Relaxed structures: Ag8Al

Films of Ag8Al with (001) faces were cut to different thicknesses. Each has the bulk's composition, and bare surfaces. The in-plane lattice was held at the bulk's, and all atoms relaxed.

The (001) surface of Ag8Al (I4/mmm), 4.1 Å film, relaxed in r2SCAN:
18
Lattice="8.6397 0 0 0 8.6397 0 0 0 15.0371" pbc="T T F"
Ag 1.438 1.438 6.477
Ag 7.202 1.438 6.477
Ag 4.32 1.492 6.549
Ag 1.492 4.32 6.549
Ag 7.147 4.32 6.549
Ag 4.32 7.147 6.549
Ag 1.438 7.202 6.477
Ag 7.202 7.202 6.477
Al 4.32 4.32 6.744
Al 0 0 8.293
Ag 2.827 0 8.488
Ag 5.812 0 8.488
Ag 0 2.827 8.488
Ag 0 5.812 8.488
Ag 2.882 2.882 8.561
Ag 5.758 2.882 8.561
Ag 2.882 5.758 8.561
Ag 5.758 5.758 8.561

The (001) surface of Ag8Al (I4/mmm), 4.1 Å film, relaxed in PBEsol:
18
Lattice="8.53 0 0 0 8.53 0 0 0 15.0371" pbc="T T F"
Ag 1.423 1.423 6.482
Ag 7.107 1.423 6.482
Ag 1.423 7.107 6.482
Ag 7.107 7.107 6.482
Ag 4.265 1.471 6.555
Ag 1.471 4.265 6.555
Ag 7.059 4.265 6.555
Ag 4.265 7.059 6.555
Al 4.265 4.265 6.751
Al 0 0 8.286
Ag 2.794 0 8.482
Ag 5.736 0 8.482
Ag 0 2.794 8.482
Ag 0 5.736 8.482
Ag 2.842 2.842 8.556
Ag 5.688 2.842 8.556
Ag 2.842 5.688 8.556
Ag 5.688 5.688 8.556

The (001) surface of Ag8Al (I4/mmm), 6.1 Å film, relaxed in r2SCAN:
27
Lattice="8.6397 0 0 0 8.6397 0 0 0 17.0742" pbc="T T F"
Ag 4.32 1.493 6.494
Ag 1.493 4.32 6.494
Ag 7.146 4.32 6.494
Ag 4.32 7.146 6.494
Ag 1.421 1.421 6.555
Ag 7.218 1.421 6.555
Al 4.32 4.32 6.606
Ag 1.421 7.218 6.555
Ag 7.218 7.218 6.555
Al 0 0 8.537
Ag 2.894 0 8.537
Ag 5.745 0 8.537
Ag 0 2.894 8.537
Ag 2.898 2.898 8.537
Ag 5.742 2.898 8.537
Ag 0 5.745 8.537
Ag 2.898 5.742 8.537
Ag 5.742 5.742 8.537
Ag 1.421 1.421 10.519
Ag 7.218 1.421 10.519
Al 4.32 4.32 10.468
Ag 1.421 7.218 10.519
Ag 7.218 7.218 10.519
Ag 4.32 1.493 10.58
Ag 1.493 4.32 10.58
Ag 7.146 4.32 10.58
Ag 4.32 7.146 10.58

The (001) surface of Ag8Al (I4/mmm), 6.1 Å film, relaxed in PBEsol:
27
Lattice="8.53 0 0 0 8.53 0 0 0 17.0742" pbc="T T F"
Ag 4.265 1.471 6.51
Ag 1.471 4.265 6.51
Ag 7.059 4.265 6.51
Ag 4.265 7.059 6.51
Ag 1.403 1.403 6.557
Ag 7.127 1.403 6.557
Al 4.265 4.265 6.614
Ag 1.403 7.127 6.557
Ag 7.127 7.127 6.557
Al 0 0 8.537
Ag 2.854 0 8.537
Ag 5.676 0 8.537
Ag 0 2.854 8.537
Ag 2.855 2.855 8.537
Ag 5.675 2.855 8.537
Ag 0 5.676 8.537
Ag 2.855 5.675 8.537
Ag 5.675 5.675 8.537
Ag 1.403 1.403 10.517
Ag 7.127 1.403 10.517
Al 4.265 4.265 10.461
Ag 1.403 7.127 10.517
Ag 7.127 7.127 10.517
Ag 4.265 1.471 10.564
Ag 1.471 4.265 10.564
Ag 7.059 4.265 10.564
Ag 4.265 7.059 10.564

The (001) surface of Ag8Al (I4/mmm), 8.1 Å film, relaxed in r2SCAN:
36
Lattice="8.6397 0 0 0 8.6397 0 0 0 19.1113" pbc="T T F"
Ag 1.438 1.438 6.542
Ag 7.202 1.438 6.542
Ag 4.32 1.523 6.503
Ag 1.523 4.32 6.503
Ag 7.117 4.32 6.503
Ag 4.32 7.117 6.503
Ag 1.438 7.202 6.542
Ag 7.202 7.202 6.542
Al 4.32 4.32 6.621
Al 0 0 8.488
Ag 2.889 0 8.502
Ag 5.751 0 8.502
Ag 0 2.889 8.502
Ag 0 5.751 8.502
Ag 2.903 2.903 8.576
Ag 5.737 2.903 8.576
Ag 2.903 5.737 8.576
Ag 5.737 5.737 8.576
Ag 1.417 1.417 10.535
Ag 7.223 1.417 10.535
Ag 1.417 7.223 10.535
Ag 7.223 7.223 10.535
Ag 4.32 1.431 10.61
Ag 1.431 4.32 10.61
Al 4.32 4.32 10.623
Ag 7.208 4.32 10.61
Ag 4.32 7.208 10.61
Al 0 0 12.49
Ag 2.797 0 12.609
Ag 5.842 0 12.609
Ag 0 2.797 12.609
Ag 2.882 2.882 12.569
Ag 5.758 2.882 12.569
Ag 0 5.842 12.609
Ag 2.882 5.758 12.569
Ag 5.758 5.758 12.569

The (001) surface of Ag8Al (I4/mmm), 8.1 Å film, relaxed in PBEsol:
36
Lattice="8.53 0 0 0 8.53 0 0 0 19.1113" pbc="T T F"
Ag 4.265 1.492 6.528
Ag 1.492 4.265 6.528
Ag 7.038 4.265 6.528
Ag 4.265 7.038 6.528
Ag 1.419 1.419 6.557
Ag 7.111 1.419 6.557
Al 4.265 4.265 6.649
Ag 1.419 7.111 6.557
Ag 7.111 7.111 6.557
Al 0 0 8.489
Ag 2.848 0 8.515
Ag 5.682 0 8.515
Ag 0 2.848 8.515
Ag 0 5.682 8.515
Ag 2.861 2.861 8.578
Ag 5.668 2.861 8.578
Ag 2.861 5.668 8.578
Ag 5.668 5.668 8.578
Ag 1.404 1.404 10.533
Ag 7.126 1.404 10.533
Ag 1.404 7.126 10.533
Ag 7.126 7.126 10.533
Ag 4.265 1.417 10.596
Ag 1.417 4.265 10.596
Al 4.265 4.265 10.622
Ag 7.113 4.265 10.596
Ag 4.265 7.113 10.596
Al 0 0 12.462
Ag 2.773 0 12.583
Ag 5.757 0 12.583
Ag 0 2.773 12.583
Ag 2.846 2.846 12.555
Ag 5.684 2.846 12.555
Ag 2.846 5.684 12.555
Ag 5.684 5.684 12.555
Ag 0 5.757 12.583
